Relaxed structures: TiWS3Se

Biaxial strain was applied to TiWS3Se in the (0001) plane. Positive strain is tensile. The atoms and the rest of the lattice relaxed, so that the only stress is the imposed one.

TiWS3Se (P3m1), -0.75% biaxial strain in the (0001) plane, relaxed in PBE+D3(BJ) (VASP):
{"group": "P3m1", "cell": {"a": 3.231, "c": 12.047}, "sites": [["S", "1b", "1/3", "2/3", 0.3845], ["S", "1c", "2/3", "1/3", 0.6214], ["S", "1c", "2/3", "1/3", 0.874], ["Se", "1b", "1/3", "2/3", 0.1151], ["Ti", "1b", "1/3", "2/3", 0.7472], ["W", "1c", "2/3", "1/3", 0.2578]]}

TiWS3Se (P3m1), +0.75% biaxial strain in the (0001) plane, relaxed in PBE+D3(BJ) (VASP):
{"group": "P3m1", "cell": {"a": 3.28, "c": 11.981}, "sites": [["S", "1b", "1/3", "2/3", 0.3838], ["S", "1c", "2/3", "1/3", 0.6217], ["S", "1c", "2/3", "1/3", 0.8735], ["Se", "1b", "1/3", "2/3", 0.1159], ["Ti", "1b", "1/3", "2/3", 0.7472], ["W", "1c", "2/3", "1/3", 0.258]]}

TiWS3Se (P3m1), +1.5% biaxial strain in the (0001) plane, relaxed in PBE+D3(BJ) (VASP):
{"group": "P3m1", "cell": {"a": 3.304, "c": 11.95}, "sites": [["S", "1b", "1/3", "2/3", 0.3834], ["S", "1c", "2/3", "1/3", 0.6219], ["S", "1c", "2/3", "1/3", 0.8733], ["Se", "1b", "1/3", "2/3", 0.1163], ["Ti", "1b", "1/3", "2/3", 0.7472], ["W", "1c", "2/3", "1/3", 0.258]]}

TiWS3Se (P3m1), +1.5% biaxial strain in the (0001) plane, other dimensions held, relaxed in PBE+D3(BJ) (VASP):
{"group": "P3m1", "cell": {"a": 3.304, "c": 12.013}, "sites": [["S", "1b", "1/3", "2/3", 0.3827], ["S", "1c", "2/3", "1/3", 0.6225], ["S", "1c", "2/3", "1/3", 0.8728], ["Se", "1b", "1/3", "2/3", 0.1168], ["Ti", "1b", "1/3", "2/3", 0.7472], ["W", "1c", "2/3", "1/3", 0.2579]]}
